Relaxed structures: SnGeSe2

In SnGeSe2, one Se atom in 16 (next to 3 Ge) was replaced by Cl, As or Br. All runs used one cell of 32 atoms, in which the atoms and the lattice relaxed.

Cl substituting for Se (next to 3 Ge) in SnGeSe2 (Pmn21), 1 in 16, relaxed in rVV10:
32
Lattice="0 0.0047 9.125 8.1519 0.0024 4.5625 0 11.5248 0.0057" pbc="T T T"
Sn 2.049 1.553 1.746
Se 2.033 10.285 2.133
Cl 0 6.924 2.177
Ge 4.091 4.361 2.901
Ge 0 3.82 3.189
Sn 0 9.931 4.033
Sn 4.087 9.958 4.045
Se 4.06 1.254 4.426
Se 0 1.358 4.469
Se 2.072 4.601 4.649
Se 6.108 4.654 4.627
Ge 1.982 7.173 5.126
Ge 5.995 7.199 5.125
Sn 6.103 1.555 6.308
Sn 2.07 1.628 6.423
Se 2.029 10.332 6.662
Se 6.119 10.287 6.695
Se 0 6.958 6.87
Se 4.031 6.954 6.86
Ge 0 4.415 7.484
Ge 4.061 4.363 7.464
Sn 0 9.938 8.594
Sn 4.065 9.961 8.607
Se 0 1.232 8.953
Se 4.092 1.256 8.988
Se 6.08 4.603 9.212
Se 2.044 4.657 9.189
Ge 2.157 7.201 9.688
Ge 6.17 7.175 9.689
Sn 6.082 1.63 10.986
Se 6.123 10.335 11.224
Se 4.121 6.956 11.423

As substituting for Se (next to 3 Ge) in SnGeSe2 (Pmn21), 1 in 16, relaxed in rVV10:
32
Lattice="0 -0.0824 9.0703 8.1493 -0.0412 4.5351 0 11.578 -0.1016" pbc="T T T"
Sn 2.025 1.607 1.736
Se 2.057 10.329 1.992
Se 4.077 6.973 2.298
As 0 7.048 2.419
Ge 4.108 4.422 2.849
Ge 0 4.505 2.853
Sn 0 9.954 3.842
Sn 4.102 9.98 3.902
Se 0 1.204 4.343
Se 4.088 1.213 4.344
Se 2.062 4.5 4.563
Se 6.132 4.587 4.565
Ge 2.027 7.035 5.073
Ge 6.167 7.167 5.223
Sn 2.033 1.476 6.265
Sn 6.125 1.566 6.271
Se 2.02 10.212 6.475
Se 6.092 10.288 6.527
Se 0 6.879 6.775
Se 4.073 6.932 6.833
Ge 0 4.335 7.4
Ge 4.041 4.381 7.384
Sn 0 9.88 8.419
Sn 4.047 9.939 8.437
Se 0 1.123 8.881
Se 4.062 1.171 8.879
Se 2.017 4.546 9.1
Se 6.087 4.459 9.098
Ge 6.122 6.994 9.608
Ge 1.982 7.126 9.758
Sn 6.117 1.435 10.8
Se 6.129 10.171 11.01

Br substituting for Se (next to 3 Ge) in SnGeSe2 (Pmn21), 1 in 16, relaxed in rVV10:
32
Lattice="0 -0.0043 9.1262 8.1828 -0.0021 4.5631 0 11.559 -0.0053" pbc="T T T"
Sn 2.056 1.565 1.744
Se 2.044 10.336 2.121
Br 0 6.952 2.238
Ge 4.099 4.358 2.89
Ge 0 3.812 3.212
Sn 0 9.997 4.02
Sn 4.097 9.996 4.038
Se 4.075 1.257 4.432
Se 0 1.362 4.489
Se 6.12 4.663 4.597
Se 2.088 4.593 4.663
Ge 1.993 7.17 5.127
Ge 5.949 7.209 5.06
Sn 6.127 1.563 6.307
Sn 2.085 1.614 6.436
Se 6.139 10.334 6.685
Se 2.04 10.353 6.659
Se 4.044 6.955 6.848
Se 0 6.975 6.866
Ge 0 4.433 7.462
Ge 4.084 4.355 7.453
Sn 0 9.97 8.588
Sn 4.086 9.994 8.601
Se 0 1.231 8.955
Se 4.108 1.255 8.995
Se 6.095 4.591 9.227
Se 2.063 4.661 9.16
Ge 2.234 7.207 9.623
Ge 6.189 7.168 9.69
Sn 6.098 1.612 10.999
Se 6.142 10.351 11.222
Se 4.139 6.953 11.411
